Computed properties of Nb3S5Te (Cm)

Nb3S5Te was built from W3S5Te (Cm; itself made from WS2 by substitution) by replacing W by Nb.

Method
The geometry is from rVV10 (our DFT code, 420 eV cutoff) under symmetry constraints. Values from the hybrid HSE06+D3(BJ) (our DFT code) and r2SCAN+D3(BJ) (our DFT code) follow a separate relaxation.

Computing times, on virtual CPUs of a shared AMD EPYC server
Method | k-points | One run
rVV10 (our DFT code) | 7×7×5 | 74 s on 1 CPU
r2SCAN+D3(BJ) (our DFT code) | 7×7×5 | 67 s on 1 CPU
mBEEF (VASP) | 7×7×5 | not given
HSE06+D3(BJ) (our DFT code) | 7×7×5 | 82 s on 6 CPUs
One run is the wall time to compute the 9-atom cell from scratch, at fixed geometry with those k-points, plus any analysis of its bands, orbitals and charges, which differs between methods.

The formation energy's elemental references include the S8 molecule. HSE06+D3(BJ) (our DFT code): In tests on layered crystals, this functional made a layer's own lattice about 1% too small, and put the layers about 3% too close. HSE06+D3(BJ) tends to make a metal's bands too wide and its moments too large, so a GGA is often nearer to measurement. The density of states is a broadened average over interpolated bands, and can be 20% or more from the value at the Fermi level itself. The geometry comes from the rVV10 functional, which tends to make lattice constants too large, by up to about 3%.

Structure
The crystal is monoclinic (Cm). Its primitive cell in extended XYZ format, in Å:
9
Lattice="2.9638 -5.1319 0.0317 2.9638 5.1319 0.0317 -1.9038 0 6.3502" pbc="T T T"
S 3.936 0 1.533
S 2.063 -3.424 4.864
S 0.971 1.717 1.633
S 2.063 3.424 4.864
S 0.971 -1.717 1.633
Te 2.07 0 4.44
Nb 0.048 0 0.059
Nb 2.938 1.755 0.08
Nb 2.938 -1.755 0.08

Properties
Formation energy (eV/atom): rVV10 gives −1.033, HSE06+D3(BJ) gives −1.139, r2SCAN+D3(BJ) gives −1.151
Volume per atom (Å³): rVV10 gives 21.53, HSE06+D3(BJ) gives 19.14, r2SCAN+D3(BJ) gives 20.84
Bulk modulus (GPa): r2SCAN+D3(BJ) gives 46
Density of states at E_F (states/eV per atom): rVV10 gives 0.99, HSE06+D3(BJ) gives 0.56, r2SCAN+D3(BJ) gives 0.91

It has no band gap in rVV10, and the states at the Fermi level are mainly Nb d. It has none in HSE06+D3(BJ) either.

Stability
At 0 K, rVV10 finds no imaginary vibration at the zone centre.